In2B2SbP3 (Fmm2)

In2B2SbP3 was derived from AlBN2 (P-4m2; itself made from BN by substitution) by replacing N by Sb, then replacing 75% of the Sb by P in an ordered pattern, then replacing Al by In.

How was it computed?
Structure relaxed by PBEsol in the program VASP. Relaxed separately: the machine-learned potential PET-OMat-S.

Computing times, on virtual CPUs of a shared server
Method | k-points | One run
PBEsol (VASP) | 7×7×7 | 3 min on 1 CPU
r2SCAN (VASP) | 7×7×7 | 4.8 min on 2 CPUs
HSE06 (VASP) | 4×4×4 | 5.4 min on 12 CPUs
PET-OMat-S | n/a | under 1 s on 1 CPU
One run is the wall time to compute the 8-atom cell from scratch, at fixed geometry with those k-points, plus any analysis of its bands, orbitals and charges, which differs between methods.

The cell's proportions changed by 22% as it relaxed. A machine-learned potential finds that this structure, once disturbed, distorts and gains at least 33 meV per atom. The density of states is a broadened average over interpolated bands, and can be 20% or more from the value at the Fermi level itself. The formation energy's elemental references include orthorhombic P.

Where are the atoms?
data_In2B2SbP3
_symmetry_space_group_name_H-M 'Fmm2'
_symmetry_Int_Tables_number 42
_cell_length_a 6.592
_cell_length_b 7.632
_cell_length_c 12.159
_cell_angle_alpha 90
_cell_angle_beta 90
_cell_angle_gamma 90
loop_
_atom_site_label
_atom_site_fract_x
_atom_site_fract_y
_atom_site_fract_z
B1 0 0.2777 0.009
P1 0.25 0.25 0.0947
P2 0 0 0.4245
Sb1 0 0 0.9066
In1 0.2243 0 0.2307

What does the calculation predict?
Property | Method and value
Formation energy (eV/atom) | PBEsol gives 0.152, PET-OMat-S gives 0.133
Volume per atom (Å³) | PBEsol gives 19.12, PET-OMat-S gives 19.90
Bulk modulus (GPa) | PET-OMat-S gives 72
Density of states at E_F (states/eV per atom) | PBEsol gives 0.40

It has no band gap in PBEsol.

What is known of its stability?
At 0 K, PET-OMat-S finds it unstable, with imaginary vibration in a supercell of 64 atoms (down to 114i cm⁻¹). In PBEsol it is unstable against its elements.